Tb2MnSbO7 (Imma)

The starting structure is Materials Project mp-1217713.

VASP relaxed the atoms and the lattice in PBE+U, with PBE PAW potentials (O, Mn_pv, Sb, Tb_3), a 520 eV cutoff, Gaussian smearing of 0.05 eV, U = 3.9 eV on Mn d and 4×4×4 k-points along the computed cell's own vectors. r2SCAN was run once at that geometry, with no U, from the same starting spins. The spins are collinear and spin–orbit coupling is left out, so no moment has an orbital part. An atom's moment is the part within a sphere round it, so the atoms' moments needn't add up to the cell's. In a test, such moments on V to Ni lay typically 0.2 to 0.4 μB from measured ordered moments. In a test, a search of spin orders like the one below ended with antiparallel spins for three in four known antiferromagnets, and with parallel ones for seven in eight ferromagnets.

Computing times, on virtual CPUs of a shared Intel Xeon server
Method | k-points | Work | Runs | Total CPU time
PBE+U (VASP) | 4×4×4 | 1 cell of 22 atoms, relaxed | 3 | 76 min
r2SCAN (VASP) | 4×4×4 | 1 cell of 22 atoms, fixed geometry | 1 | 49 min
A total includes any relaxation, mostly from another method's geometry, and further runs for band edges, spin states, other properties or references, whose cells and meshes can differ.

The 4f electrons of Tb are frozen in the core, as in Tb³⁺, so no computed moment includes theirs. By Hund's rules the free ion has 9 μB, from spin and orbit together, and a crystal's field can lower that. The PBE+U formation energy is against the pure elements, each relaxed by the same method but with no U on Mn. It includes the fitted corrections of Wang et al. (2021) that the Materials Project uses: −0.687 eV for each O and −1.668 eV for each Mn. In a test on known compounds, such values lay typically 0.05 eV per atom from measured enthalpies, and over 0.18 in one case of ten. It doesn't show whether the crystal is stable against other compounds.

Net spin moment of the 22-atom cell, without the 4f electrons of Tb: PBE+U gives 8.00 μB, r2SCAN gives 8.00 μB
Formation energy: PBE+U gives −2.954 eV/atom
Volume: PBE+U gives 12.62 Å³ per atom

In PBE+U the state given has parallel spins, and a gap at the computed k-points. Its spins started with sizes of 5 μB on Mn. The crystal was first relaxed from a start with parallel spins, and one other pattern of signs was then tried at that geometry. The first state is the one given. The other had antiparallel spins that cancel, and lay 19 meV per atom of Mn above it. An order that wasn't tried may lie lower. The relaxation kept the symmetry of the atoms and their starting spins. Any distortions of under 0.02 Å were then averaged out.

The crystal is orthorhombic, Imma (No. 74), with a = 7.148 Å, b = 7.492 Å, c = 10.371 Å. These and the sites are of the conventional cell, and the computed one has 22 atoms.

Element | Site | Position | Spin moment in PBE+U, without the 4f electrons of Tb (μB) | Spin moment in r2SCAN, without the 4f electrons of Tb (μB)
O | 4e | 0, 1/4, 0.3773 | 0.00 | 0.00
O | 4e | 0, 1/4, 0.0781 | 0.00 | 0.01
O | 4e | 0, 1/4, 0.6688 | −0.10 | −0.07
O | 16j | 0.2076, 0.5322, 0.1256 | 0.01 | 0.03
Mn | 4d | 1/4, 1/4, 3/4 | 3.92 | 3.80
Sb | 4a | 0, 0, 0 | 0.01 | 0.02
Tb | 4c | 1/4, 1/4, 1/4 | 0.01 | 0.01
Tb | 4b | 0, 0, 1/2 | 0.02 | 0.02